Computed properties of K2TlIn (F-43m)

This crystal was built from Na2TlIn (F-43m; itself made from NaTl by substitution) by replacing Na by K.

Method
Structure relaxed by PBE in the program VASP. Relaxed separately: the machine-learned potential PET-OMat-S and AM05 (Quantum ESPRESSO).

Computing times, on virtual CPUs of a shared server
Method | k-points | One run
PBE (VASP) | 9×9×9 | not given
AM05 (Quantum ESPRESSO) | 9×9×9 | 2.6 min on 2 CPUs
MS2 (GPAW) | 9×9×9 | not given
PET-OMat-S | n/a | under 1 s on 1 CPU
One run is the wall time to compute the 4-atom cell from scratch, at fixed geometry with those k-points, plus any analysis of its bands, orbitals and charges, which differs between methods.

The density of states is a broadened average over interpolated bands, and can be 20% or more from the value at the Fermi level itself. The Fermi velocity is from interpolated bands, which at times puts it 10 to 20% too low.

Structure
{"space_group": "F-43m (No. 216)", "abc_angstrom": [8.205, 8.205, 8.205], "angles": [90, 90, 90], "sites": [["K", "4a", 0, 0, 0], ["K", "4c", 0.25, 0.25, 0.25], ["In", "4b", 0, 0, 0.5], ["Tl", "4d", 0.25, 0.25, 0.75]]}

Properties
Property | PBE | PET-OMat-S | AM05
Formation energy (eV/atom) | −0.072 | −0.063 | −0.037
Volume per atom (Å³) | 34.52 | 34.87 | 31.81
Bulk modulus (GPa) | 14 | 13 | n/a
Density of states at E_F (states/eV per atom) | 0.26 | n/a | 0.21
Shear modulus (GPa) | 6 | 3 | n/a
Debye temperature from elasticity (K) | 113 | 85 | n/a
Highest phonon at Γ (cm⁻¹) | 123 | 120 | n/a
Mean Fermi velocity (10⁵ m/s) | 5.5 | n/a | 6.0

It has no band gap in PBE, and the states at the Fermi level are mainly In p and Tl p. Local-orbital PBE+D3(BJ) in the program CP2K disagrees on the Debye temperature from elasticity, giving 144 K.

Stability
At 0 K, PBE finds no imaginary vibration at the zone centre.